Sc2Zr2Si3GeAs4 (Fmm2)

This crystal was modelled from HfZrGe2As2 (P4mm) by replacing Hf by Sc, then replacing 75% of the Ge by Si in an ordered pattern.

Method
We optimised the atoms and lattice with plane-wave r2SCAN, keeping the symmetry. For comparison we relaxed it with the hybrid HSE12s and PBEsol.

Computing times, on virtual CPUs of a shared AMD EPYC server
Method | k-points | One run
r2SCAN | 6×6×6 | 2.2 min on 1 CPU
PBEsol | 6×6×6 | 78 s on 1 CPU
HSE12s | 6×6×6 | 2.2 min on 8 CPUs
One run is the wall time to compute the 12-atom cell from scratch, at fixed geometry with those k-points, plus any analysis of its bands, orbitals and charges, which differs between methods.

A machine-learned potential finds that this structure, once disturbed, distorts and gains at least 39 meV per atom. HSE12s tends to make a metal's bands too wide and its moments too large, so a GGA is often nearer to measurement. HSE12s is a refit of the screened hybrid HSE06, with more exact exchange of half the range. The density of states is a broadened average over interpolated bands, and can be 20% or more from the value at the Fermi level itself.

Structure
data_Sc2Zr2Si3GeAs4
_symmetry_space_group_name_H-M 'Fmm2'
_symmetry_Int_Tables_number 42
_cell_length_a 7.258
_cell_length_b 7.265
_cell_length_c 16.809
_cell_angle_alpha 90
_cell_angle_beta 90
_cell_angle_gamma 90
loop_
_atom_site_label
_atom_site_fract_x
_atom_site_fract_y
_atom_site_fract_z
Si1 0.25 0.25 0.1134
Si2 0 0 0.1137
Ge1 0 0 0.6155
As1 0.2491 0 0.4259
As2 0 0.2507 0.3071
Zr1 0 0.2515 0.48
Sc1 0.2486 0 0.25

Properties
Property | r2SCAN | HSE12s | PBEsol
Formation energy (eV/atom) | −0.717 | n/a | −0.734
Volume per atom (Å³) | 18.47 | 18.26 | 17.89
Bulk modulus (GPa) | n/a | n/a | 109
Density of states within 0.4 eV of E_F (states/eV per atom) | 0.49 | 0.42 | 0.52
Shear modulus (GPa) | n/a | n/a | 49
Debye temperature from elasticity (K) | n/a | n/a | 374

It has no band gap in r2SCAN. It has none in HSE12s either. The machine-learned potential PET-MAD-S 1.6 disagrees on the shear modulus, giving 33 GPa.

Stability
At 0 K, r2SCAN finds no imaginary vibration at the zone centre.